Relaxed structures: Ba2TiSnO6

In Ba2TiSnO6 at 6 GPa, every Ti atom was replaced by Zr or Pb. Each began in the structure of Ba2TiSnO6, and the atoms and the lattice relaxed at 6 GPa within its symmetry.

Ba2TiSnO6 (Fm-3m), at 6 GPa, relaxed in rVV10 (Quantum ESPRESSO):
{"group": "Fm-3m", "cell": {"a": 8.131}, "sites": [["Ba", "8c", 0.25, 0.25, 0.25], ["O", "24e", 0, 0, 0.2565], ["Sn", "4a", 0, 0, 0], ["Ti", "4b", 0, 0, 0.5]]}

Ba2TiSnO6 (Fm-3m), at 6 GPa, relaxed in LDA (SIESTA):
{"group": "Fm-3m", "cell": {"a": 7.969}, "sites": [["Ba", "8c", 0.25, 0.25, 0.25], ["O", "24e", 0, 0, 0.2427], ["Sn", "4b", 0, 0, 0.5], ["Ti", "4a", 0, 0, 0]]}

Ba2ZrSnO6 (Fm-3m), at 6 GPa, relaxed in rVV10 (Quantum ESPRESSO):
{"group": "Fm-3m", "cell": {"a": 8.323}, "sites": [["Ba", "8c", 0.25, 0.25, 0.25], ["O", "24e", 0, 0, 0.2507], ["Sn", "4b", 0, 0, 0.5], ["Zr", "4a", 0, 0, 0]]}

Ba2ZrSnO6 (Fm-3m), at 6 GPa, relaxed in LDA (SIESTA):
{"group": "Fm-3m", "cell": {"a": 8.167}, "sites": [["Ba", "8c", 0.25, 0.25, 0.25], ["O", "24e", 0, 0, 0.2498], ["Sn", "4a", 0, 0, 0], ["Zr", "4b", 0, 0, 0.5]]}

Ba2PbSnO6 (Fm-3m), at 6 GPa, relaxed in r2SCAN (VASP):
{"group": "Fm-3m", "cell": {"a": 8.318}, "sites": [["Ba", "8c", 0.25, 0.25, 0.25], ["O", "24e", 0, 0, 0.2555], ["Pb", "4a", 0, 0, 0], ["Sn", "4b", 0, 0, 0.5]]}

Ba2PbSnO6 (Fm-3m), at 6 GPa, relaxed in rVV10 (Quantum ESPRESSO):
{"group": "Fm-3m", "cell": {"a": 8.421}, "sites": [["Ba", "8c", 0.25, 0.25, 0.25], ["O", "24e", 0, 0, 0.2445], ["Pb", "4b", 0, 0, 0.5], ["Sn", "4a", 0, 0, 0]]}

Ba2PbSnO6 (Fm-3m), at 6 GPa, relaxed in LDA (SIESTA):
{"group": "Fm-3m", "cell": {"a": 8.275}, "sites": [["Ba", "8c", 0.25, 0.25, 0.25], ["O", "24e", 0, 0, 0.2445], ["Pb", "4b", 0, 0, 0.5], ["Sn", "4a", 0, 0, 0]]}
